Sr2Pt2Sn (Immm)

The starting structure is a calculated one from the Alexandria database (agm002321213).

The geometry is from r2SCAN (our DFT code, 500 eV cutoff) under symmetry constraints. Values from PBEsol (our DFT code) follow a separate relaxation.

Computing times, on virtual CPUs of a shared AMD EPYC server
Method | k-points | One run
r2SCAN (our DFT code) | 10×10×10 | 84 s on 1 CPU
PBEsol (our DFT code) | 10×10×10 | 56 s on 1 CPU
OFR2 (VASP) | 10×10×10 | not given
SCAN (GPAW) | 10×10×10 | not given
HSE06 (our DFT code) | 8×8×8 | 42 s on 8 CPUs
One run is the wall time to compute the 5-atom cell from scratch, at fixed geometry with those k-points, plus any analysis of its bands, orbitals and charges, which differs between methods.

The plasma energy is the unscreened one, from the bands' slopes on the Fermi surface, which was sampled on a fine grid of its own, and not on the k-mesh. It is not the plasmon's energy, which is shifted by transitions between bands. Among metals that have been measured, Drude fits to optical data mostly come within 10% of such values for simple and noble metals. They are up to about 40% lower for transition metals and their compounds, and lower still for strongly correlated ones. The mean over directions is a root mean square. Spin-orbit coupling can matter with Pt: in tests on metals with 5d elements, it lowered the plasma energy by 5% typically and 17% at most. The resistivity is only the part that phonons cause in a perfect, ordered crystal, by the Boltzmann equation with harmonic phonons and no thermal expansion. In tests, half of 74 compounds measured 1.1 to 2 times r2SCAN's value, or 1.2 to 2.1 times PBEsol's, in part from their defects. A quarter measured more, carbides often several times as much, and a few about a third less than was computed. Spin-orbit coupling is left out, and can matter with Pt: in tests with Ta, W, Re, Ir and Pt, leaving it out put the resistivity 4 to 36% low. The mean over directions is the inverse of the mean conductivity, and is near a polycrystal's value.

The crystal is orthorhombic (Immm). Its primitive cell in extended XYZ format, in Å:
5
Lattice="-2.2582 2.9276 4.7471 2.2582 -2.9276 4.7471 2.2582 2.9276 -4.7471" pbc="T T T"
Sr 0 0 2.853
Sr 0 0 6.641
Sn 2.258 0 0
Pt 0 1.562 0
Pt 0 4.293 0

At 0 K, r2SCAN finds no imaginary vibration in a supercell of 320 atoms.

Property | r2SCAN | PBEsol
Formation energy (eV/atom) | −0.928 | −0.834
Volume per atom (Å³) | 25.11 | 24.41
Resistivity from phonons at 300 K (mean over directions), in μΩ cm | 31.7 | 31.8
Drude plasma energy (mean over directions), in eV | 4.10 | 4.02

It has no band gap in r2SCAN, and the states at the Fermi level are mainly Sn p and Pt d. It has none in HSE06 either.